Relaxed structures: Li2S

In Li2S, one Li atom in 32 was replaced by Na, Zn or Cd. All runs used one cell of 48 atoms, in which the atoms and the lattice relaxed.

Li2S (Fm-3m), relaxed in rSCAN (VASP):
{"group": "Fm-3m", "cell": {"a": 5.684}, "sites": [["Li", "8c", 0.25, 0.25, 0.25], ["S", "4a", 0, 0, 0]]}

Na substituting for Li in Li2S (Fm-3m), 1 in 32, relaxed in PBEsol (our DFT code):
{"group": "I-43m", "cell": {"a": 11.377}, "sites": [["Li", "6b", 0, 0, 0.5], ["Li", "8c", 0.2468, 0.2468, 0.2468], ["Li", "12d", 0, 0.25, 0.5], ["Li", "12e", 0, 0, 0.2536], ["Li", "24g", 0.0019, 0.2514, 0.7486], ["Na", "2a", 0, 0, 0], ["S", "8c", 0.1317, 0.1317, 0.8683], ["S", "24g", 0.1241, 0.1241, 0.3748]]}

Zn substituting for Li in Li2S (Fm-3m), 1 in 32, spin-polarized, relaxed in r2SCAN (our DFT code):
{"group": "I-43m", "cell": {"a": 11.438}, "sites": [["Li", "6b", 0, 0, 0.5], ["Li", "8c", 0.2448, 0.2448, 0.2448], ["Li", "12d", 0, 0.25, 0.5], ["Li", "12e", 0, 0, 0.2487], ["Li", "24g", 0.0025, 0.2519, 0.7481], ["S", "8c", 0.1314, 0.1314, 0.8686], ["S", "24g", 0.1237, 0.1237, 0.3742], ["Zn", "2a", 0, 0, 0]]}

Zn substituting for Li in Li2S (Fm-3m), 1 in 32, spin-polarized, relaxed in PBEsol (our DFT code):
{"group": "I-43m", "cell": {"a": 11.316}, "sites": [["Li", "6b", 0, 0, 0.5], ["Li", "8c", 0.2484, 0.2484, 0.2484], ["Li", "12d", 0, 0.25, 0.5], ["Li", "12e", 0, 0, 0.2549], ["Li", "24g", 0.002, 0.2511, 0.2511], ["S", "8c", 0.1217, 0.1217, 0.8783], ["S", "24g", 0.1249, 0.3744, 0.6256], ["Zn", "2a", 0, 0, 0]]}

Cd substituting for Li in Li2S (Fm-3m), 1 in 32, spin-polarized, relaxed in r2SCAN (our DFT code):
{"group": "I-43m", "cell": {"a": 11.491}, "sites": [["Cd", "2a", 0, 0, 0], ["Li", "6b", 0, 0, 0.5], ["Li", "8c", 0.2423, 0.2423, 0.2423], ["Li", "12d", 0, 0.25, 0.5], ["Li", "12e", 0, 0, 0.2521], ["Li", "24g", 0.0036, 0.2528, 0.7472], ["S", "8c", 0.1364, 0.1364, 0.8636], ["S", "24g", 0.1231, 0.1231, 0.3742]]}

Cd substituting for Li in Li2S (Fm-3m), 1 in 32, spin-polarized, relaxed in PBEsol (our DFT code):
{"group": "I-43m", "cell": {"a": 11.411}, "sites": [["Cd", "2a", 0, 0, 0], ["Li", "6b", 0, 0, 0.5], ["Li", "8c", 0.2422, 0.2422, 0.2422], ["Li", "12d", 0, 0.25, 0.5], ["Li", "12e", 0, 0, 0.2514], ["Li", "24g", 0.0033, 0.2528, 0.7472], ["S", "8c", 0.136, 0.136, 0.864], ["S", "24g", 0.1231, 0.1231, 0.3743]]}

Cd substituting for Li in Li2S (Fm-3m), 1 in 32, spin-polarized, relaxed in rSCAN (VASP):
{"group": "I-43m", "cell": {"a": 11.479}, "sites": [["Cd", "2a", 0, 0, 0], ["Li", "6b", 0, 0, 0.5], ["Li", "8c", 0.2422, 0.2422, 0.2422], ["Li", "12d", 0, 0.25, 0.5], ["Li", "12e", 0, 0, 0.252], ["Li", "24g", 0.0036, 0.2529, 0.7471], ["S", "8c", 0.1366, 0.1366, 0.8634], ["S", "24g", 0.1231, 0.1231, 0.3742]]}
